Relaxed structures: PtPdAgAl

In PtPdAgAl, every Al atom was replaced by Si or Ga. Each began in the structure of PtPdAgAl, and the atoms and the lattice relaxed within its symmetry.

PtPdAgAl (P4mm), relaxed in LDA (GPAW):
{"group": "P4mm", "cell": {"a": 2.854, "c": 7.09}, "sites": [["Ag", "1b", 0.5, 0.5, 0.7191], ["Al", "1b", 0.5, 0.5, 0.215], ["Pd", "1a", 0, 0, 0.9954], ["Pt", "1a", 0, 0, 0.4355]]}

PtPdAgAl (P4mm), relaxed in MS-PBEl (VASP):
{"group": "P4mm", "cell": {"a": 2.884, "c": 7.218}, "sites": [["Ag", "1b", 0.5, 0.5, 0.7177], ["Al", "1b", 0.5, 0.5, 0.2162], ["Pd", "1a", 0, 0, 0.9983], ["Pt", "1a", 0, 0, 0.4328]]}

PtPdAgSi (P4mm), relaxed in PBEsol (our DFT code):
{"group": "P4mm", "cell": {"a": 2.891, "c": 7.02}, "sites": [["Ag", "1b", 0.5, 0.5, 0.7189], ["Pd", "1a", 0, 0, 0.0109], ["Pt", "1a", 0, 0, 0.42], ["Si", "1b", 0.5, 0.5, 0.2152]]}

PtPdAgSi (P4mm), relaxed in LDA (GPAW):
{"group": "P4mm", "cell": {"a": 2.874, "c": 6.931}, "sites": [["Ag", "1b", 0.5, 0.5, 0.7191], ["Pd", "1a", 0, 0, 0.009], ["Pt", "1a", 0, 0, 0.4221], ["Si", "1b", 0.5, 0.5, 0.2147]]}

PtPdAgSi (P4mm), relaxed in MS-PBEl (VASP):
{"group": "P4mm", "cell": {"a": 2.891, "c": 7.086}, "sites": [["Ag", "1b", 0.5, 0.5, 0.7179], ["Pd", "1a", 0, 0, 0.0132], ["Pt", "1a", 0, 0, 0.4183], ["Si", "1b", 0.5, 0.5, 0.2156]]}

PtPdAgGa (P4mm), relaxed in MS-PBEl (VASP):
{"group": "P4mm", "cell": {"a": 2.899, "c": 7.208}, "sites": [["Ag", "1b", 0.5, 0.5, 0.718], ["Ga", "1b", 0.5, 0.5, 0.2144], ["Pd", "1a", 0, 0, 0.9971], ["Pt", "1a", 0, 0, 0.4356]]}

PtPdAgGa (P4mm), held on the lattice of PtPdAgAl, relaxed in r2SCAN (our DFT code):
{"group": "P4mm", "cell": {"a": 2.892, "c": 7.24}, "sites": [["Ag", "1b", 0.5, 0.5, 0.7188], ["Ga", "1b", 0.5, 0.5, 0.2147], ["Pd", "1a", 0, 0, 0.9966], ["Pt", "1a", 0, 0, 0.4349]]}

PtPdAgGa (P4mm), held on the lattice of PtPdAgAl, relaxed in PBEsol (our DFT code):
{"group": "P4mm", "cell": {"a": 2.878, "c": 7.161}, "sites": [["Ag", "1b", 0.5, 0.5, 0.7188], ["Ga", "1b", 0.5, 0.5, 0.214], ["Pd", "1a", 0, 0, 0.9946], ["Pt", "1a", 0, 0, 0.4377]]}

PtPdAgGa (P4mm), held on the lattice of PtPdAgAl, relaxed in LDA (GPAW):
{"group": "P4mm", "cell": {"a": 2.854, "c": 7.09}, "sites": [["Ag", "1b", 0.5, 0.5, 0.7192], ["Ga", "1b", 0.5, 0.5, 0.2131], ["Pd", "1a", 0, 0, 0.9934], ["Pt", "1a", 0, 0, 0.4394]]}

PtPdAgGa (P4mm), held on the lattice of PtPdAgAl, relaxed in MS-PBEl (VASP):
{"group": "P4mm", "cell": {"a": 2.884, "c": 7.218}, "sites": [["Ag", "1b", 0.5, 0.5, 0.718], ["Ga", "1b", 0.5, 0.5, 0.2143], ["Pd", "1a", 0, 0, 0.9964], ["Pt", "1a", 0, 0, 0.4362]]}
